Crystal record: PdCr2Te4 (C2/m)

This crystal was derived from PdTi2Te4 (C2/m) by replacing Ti by Cr.

VASP relaxed the cell in PBEsol, with PBE PAW potentials (Cr_pv, Pd, Te), a 500 eV cutoff, Gaussian smearing of 0.1 eV. That geometry also served for the hybrid HSE06 (VASP). A copy was also relaxed with the machine-learned potential PET-OMat-S and r2SCAN (VASP).

Computing times, on virtual CPUs of a shared Intel Xeon server
Method | k-points | One run
PBEsol (VASP) | 9×6×9 | not given
r2SCAN (VASP) | 9×6×9 | not given
rMS-RPBEl (VASP) | 9×6×9 | not given
HSE06 (VASP) | 5×3×5 | not given
PET-OMat-S | n/a | under 1 s on 1 CPU
PBEsol+DMFT (w2dynamics) | 10×6×10 | 19 min on 8 CPUs
One run is the wall time to compute the 7-atom cell from scratch, at fixed geometry with those k-points, plus any analysis of its bands, orbitals and charges, which differs between methods. DMFT's k-points and times are for primitive cells, which can have fewer atoms, and one run covers its bands and all the iterations of its loop.

The density of states is a broadened average over interpolated bands, and can be 20% or more from the value at the Fermi level itself. Bulk PdCr2Te4 was computed with parallel spins. At its relaxed geometry under PBEsol, the lower of two antiparallel starts ends about 20 meV per magnetic atom lower, so the moment, gap and stability given are not the ground state's.

The crystal is monoclinic (C2/m). Its primitive cell in fractional coordinates:
a, b, c = 3.949, 6.746, 7.023 Å; α, β, γ = 117.02°, 106.33°, 90°
Cr 0.2553 0.2771 0.5106
Cr 0.7447 0.7229 0.4894
Pd 0 0 0
Te 0.1183 0.462 0.2366
Te 0.8817 0.538 0.7634
Te 0.3622 0.0239 0.7243
Te 0.6378 0.9761 0.2757

At 0 K, PET-OMat-S finds no imaginary vibration in a supercell of 28 atoms.

Property | PBEsol | HSE06 | PET-OMat-S | r2SCAN
Formation energy (eV/atom) | −0.199 | n/a | −0.248 | −0.403
Spin moment per atom (μB) | 0.79 | 0.88 | n/a | 0.88
Volume per atom (Å³) | 22.59 | n/a | 23.98 | 24.29
Bulk modulus (GPa) | n/a | n/a | 51 | n/a
Density of states at E_F (states/eV per atom) | 0.51 | n/a | n/a | 0.46

It has no band gap in PBEsol, and the states at the Fermi level are mainly Cr d, Te p and Pd d. Dynamical mean-field theory (PBEsol+DMFT in w2dynamics; U = 4.5 eV and J = 0.7 eV on Cr d; U = 5.1 eV and J = 0.7 eV on Pd d; a static U of 2 eV on Te p) describes the paramagnet at 600 K. Such results depend on U and J, and some true Mott insulators stay metals. The paramagnet is a bad metal, in which d electrons of Cr scatter too strongly to form quasiparticles, so it has no mass enhancement. It has unscreened d moments of up to 3.2 μB.